Relaxed structures: ZrB2

The outermost plane of Zr on both faces of a (11-20) film of ZrB2 was replaced by Ti, Nb or Hf. The film has 18 atoms in its cell. They relaxed, at the in-plane lattice that an earlier step gave it.

A (11-20) film of ZrB2, about 9 Å thick, relaxed in LDA (VASP):
18
Lattice="3.4798 0 0 0 5.4194 0 0 0 20.8439" pbc="T T F"
Zr 0 2.71 6.43
B 1.74 0.849 6.59
B 1.74 4.571 6.59
Zr 0 0 8.032
B 1.74 1.823 8.038
B 1.74 3.597 8.038
B 1.74 0.906 9.641
Zr 0 2.71 9.619
B 1.74 4.514 9.641
Zr 0 0 11.225
B 1.74 1.804 11.203
B 1.74 3.615 11.203
B 1.74 0.887 12.806
Zr 0 2.71 12.811
B 1.74 4.532 12.806
B 1.74 1.861 14.254
B 1.74 3.558 14.254
Zr 0 0 14.414

A (11-20) film of ZrB2, about 9 Å thick, with Ti for the outermost Zr, relaxed in LDA (VASP):
18
Lattice="3.4798 0 0 0 5.4194 0 0 0 20.9462" pbc="T T F"
B 1.74 0.855 6.66
Ti 0 2.71 6.677
B 1.74 4.565 6.66
Zr 0 0 8.066
B 1.74 1.83 8.081
B 1.74 3.589 8.081
B 1.74 0.906 9.695
Zr 0 2.71 9.676
B 1.74 4.514 9.695
Zr 0 0 11.271
B 1.74 1.804 11.251
B 1.74 3.615 11.251
B 1.74 0.88 12.865
Zr 0 2.71 12.881
B 1.74 4.54 12.865
Ti 0 0 14.269
B 1.74 1.855 14.286
B 1.74 3.565 14.286

A (11-20) film of ZrB2, about 9 Å thick, with Nb for the outermost Zr, relaxed in LDA (VASP):
18
Lattice="3.4798 0 0 0 5.4194 0 0 0 20.9462" pbc="T T F"
B 1.74 0.885 6.615
B 1.74 4.534 6.615
Nb 0 2.71 6.653
Zr 0 0 8.045
B 1.74 1.82 8.1
B 1.74 3.6 8.1
B 1.74 0.906 9.689
Zr 0 2.71 9.681
B 1.74 4.513 9.689
Zr 0 0 11.265
B 1.74 1.804 11.257
B 1.74 3.616 11.257
B 1.74 0.89 12.846
B 1.74 4.529 12.846
Zr 0 2.71 12.902
Nb 0 0 14.294
B 1.74 1.825 14.331
B 1.74 3.595 14.331

A (11-20) film of ZrB2, about 9 Å thick, with Hf for the outermost Zr, relaxed in LDA (VASP):
18
Lattice="3.4798 0 0 0 5.4194 0 0 0 20.9462" pbc="T T F"
Hf 0 2.71 6.519
B 1.74 0.861 6.631
B 1.74 4.558 6.631
Zr 0 0 8.07
B 1.74 1.824 8.087
B 1.74 3.596 8.087
B 1.74 0.906 9.692
Zr 0 2.71 9.677
B 1.74 4.514 9.692
Zr 0 0 11.269
B 1.74 1.804 11.254
B 1.74 3.615 11.254
B 1.74 0.886 12.859
Zr 0 2.71 12.876
B 1.74 4.533 12.859
B 1.74 1.848 14.315
B 1.74 3.571 14.315
Hf 0 0 14.427
